Relaxed structures: In2PbCl2Br2

Biaxial strain was applied to In2PbCl2Br2 in the (001) plane. Positive strain is tensile. Indices refer to the conventional cell of the ordered crystal (C2/m). The atoms and the rest of the lattice relaxed, so that the only stress is the imposed one.

In2PbCl2Br2 (C2/m), relaxed in r2SCAN+rVV10:
{"group": "C2/m", "cell": {"a": 15.281, "b": 4.269, "c": 7.681, "beta": 113.57}, "sites": [["Br", "4i", 0.2107, 0, 0.2436], ["Cl", "4i", 0.0188, 0.5, 0.763], ["In", "4i", 0.1334, 0, 0.5822], ["Pb", "2a", 0, 0, 0]]}

In2PbCl2Br2 (C2/m), -2.4% biaxial strain in the (001) plane, relaxed in r2SCAN+rVV10:
{"group": "C2/m", "cell": {"a": 15.008, "b": 4.18, "c": 7.954, "beta": 113.28}, "sites": [["Br", "4i", 0.2116, 0, 0.2516], ["Cl", "4i", 0.0264, 0.5, 0.7733], ["In", "4i", 0.1293, 0, 0.5707], ["Pb", "2a", 0, 0, 0]]}

In2PbCl2Br2 (C2/m), -2.4% biaxial strain in the (001) plane, relaxed in rVV10:
{"group": "C2/m", "cell": {"a": 15.559, "b": 4.205, "c": 7.704, "beta": 112.25}, "sites": [["Br", "4i", 0.2077, 0, 0.2261], ["Cl", "4i", 0.0181, 0.5, 0.7527], ["In", "4i", 0.1373, 0, 0.5863], ["Pb", "2a", 0, 0, 0]]}

In2PbCl2Br2 (C2/m), -1.2% biaxial strain in the (001) plane, relaxed in r2SCAN+rVV10:
{"group": "C2/m", "cell": {"a": 15.19, "b": 4.231, "c": 7.793, "beta": 113.51}, "sites": [["Br", "4i", 0.2111, 0, 0.2469], ["Cl", "4i", 0.0218, 0.5, 0.7671], ["In", "4i", 0.1317, 0, 0.5771], ["Pb", "2a", 0, 0, 0]]}

In2PbCl2Br2 (C2/m), -1.2% biaxial strain in the (001) plane, relaxed in rVV10:
{"group": "C2/m", "cell": {"a": 15.75, "b": 4.257, "c": 7.558, "beta": 112.63}, "sites": [["Br", "4i", 0.2066, 0, 0.223], ["Cl", "4i", 0.0145, 0.5, 0.7482], ["In", "4i", 0.1397, 0, 0.596], ["Pb", "2a", 0, 0, 0]]}

In2PbCl2Br2 (C2/m), +1.2% biaxial strain in the (001) plane, relaxed in r2SCAN+rVV10:
{"group": "C2/m", "cell": {"a": 15.553, "b": 4.334, "c": 7.435, "beta": 113.91}, "sites": [["Br", "4i", 0.2093, 0, 0.2355], ["Cl", "4i", 0.012, 0.5, 0.7532], ["In", "4i", 0.1378, 0, 0.5969], ["Pb", "2a", 0, 0, 0]]}

In2PbCl2Br2 (C2/m), +1.2% biaxial strain in the (001) plane, relaxed in rVV10:
{"group": "C2/m", "cell": {"a": 16.133, "b": 4.36, "c": 7.303, "beta": 114.11}, "sites": [["Br", "4i", 0.2055, 0, 0.2169], ["Cl", "4i", 0.0075, 0.5, 0.7408], ["In", "4i", 0.1437, 0, 0.6202], ["Pb", "2a", 0, 0, 0]]}

In2PbCl2Br2 (C2/m), +2.4% biaxial strain in the (001) plane, relaxed in r2SCAN+rVV10:
{"group": "C2/m", "cell": {"a": 15.734, "b": 4.386, "c": 7.29, "beta": 114.47}, "sites": [["Br", "4i", 0.2087, 0, 0.231], ["Cl", "4i", 0.0077, 0.5, 0.7481], ["In", "4i", 0.1403, 0, 0.6085], ["Pb", "2a", 0, 0, 0]]}

In2PbCl2Br2 (C2/m), +2.4% biaxial strain in the (001) plane, relaxed in rVV10:
{"group": "C2/m", "cell": {"a": 16.325, "b": 4.412, "c": 7.207, "beta": 115.65}, "sites": [["Br", "4i", 0.206, 0, 0.2099], ["Cl", "4i", 0.0021, 0.5, 0.7361], ["In", "4i", 0.1448, 0, 0.6386], ["Pb", "2a", 0, 0, 0]]}

In2PbCl2Br2 (C2/m), +2.4% biaxial strain in the (001) plane, other dimensions held, relaxed in r2SCAN+rVV10:
{"group": "C2/m", "cell": {"a": 15.739, "b": 4.386, "c": 7.624, "beta": 114.05}, "sites": [["Br", "4i", 0.2079, 0, 0.2462], ["Cl", "4i", 0.0112, 0.5, 0.758], ["In", "4i", 0.1385, 0, 0.5908], ["Pb", "2a", 0, 0, 0]]}

In2PbCl2Br2 (C2/m), +2.4% biaxial strain in the (001) plane, other dimensions held, relaxed in rVV10:
{"group": "C2/m", "cell": {"a": 16.324, "b": 4.412, "c": 7.452, "beta": 113.71}, "sites": [["Br", "4i", 0.204, 0, 0.2259], ["Cl", "4i", 0.0089, 0.5, 0.7459], ["In", "4i", 0.1453, 0, 0.6144], ["Pb", "2a", 0, 0, 0]]}
